Computed properties of Ta2MoWN2 (P4mm)

This crystal was built from Ta2MoRuN2 (P4mm; itself made from TaMoN by substitution) by replacing Ru by W.

Method
PBEsol: plane-wave DFT (VASP), gave the structure
PET-OMat-S: machine-learned potential, relaxed for itself

Computing times, on virtual CPUs of a shared server
Method | k-points | One run
PBEsol (VASP) | 12×12×5 | 2.3 min on 1 CPU
TPSS (VASP) | 12×12×5 | 3 min on 2 CPUs
PET-OMat-S | n/a | under 1 s on 1 CPU
One run is the wall time to compute the 6-atom cell from scratch, at fixed geometry with those k-points, plus any analysis of its bands, orbitals and charges, which differs between methods.

The density of states is a broadened average over interpolated bands, and can be 20% or more from the value at the Fermi level itself.

Properties
Method | Formation energy (eV/atom) | Volume per atom (Å³) | Bulk modulus (GPa) | Density of states at E_F (states/eV per atom)
PBEsol | −0.883 | 12.23 | n/a | 0.26
PET-OMat-S | −0.753 | 12.60 | 310 | n/a

It has no band gap in PBEsol, and the states at the Fermi level are mainly Ta d and Mo d.

Stability
At 0 K, PET-OMat-S finds no imaginary vibration in a supercell of 24 atoms.

Structure
Tetragonal, P4mm (No. 99), with a = 3.071 Å, c = 7.777 Å
N 1a (0, 0, 0.376), 1b (1/2, 1/2, 0.624)
Mo 1a (0, 0, 0.098)
W 1b (1/2, 1/2, 0.902)
Ta 1a (0, 0, 0.664), 1b (1/2, 1/2, 0.336)